Relaxed structures: Co4GeSi3

In Co4GeSi3, one Ge atom in 4 was replaced by In or Sn. All runs used one cell of 32 atoms, in which the atoms and the lattice relaxed.

In substituting for Ge in Co4GeSi3 (R3), 1 in 4, spin-polarized, relaxed in PBE (VASP):
{"group": "R3", "cell": {"a": 12.693, "c": 7.908}, "sites": [["Co", "3a", 0, 0, 0.8398], ["Co", "9b", 0.0017, 0.5022, 0.8541], ["Co", "9b", 0.0079, 0.6283, 0.3836], ["Co", "9b", 0.0097, 0.1348, 0.3936], ["Co", "9b", 0.0367, 0.2126, 0.7169], ["Co", "9b", 0.1702, 0.4564, 0.711], ["Ge", "9b", 0.0003, 0.5013, 0.1555], ["In", "3a", 0, 0, 0.1562], ["Si", "9b", 0.0546, 0.357, 0.9456], ["Si", "9b", 0.0559, 0.8565, 0.9443], ["Si", "9b", 0.1354, 0.1131, 0.6137], ["Si", "9b", 0.1452, 0.701, 0.9497]]}
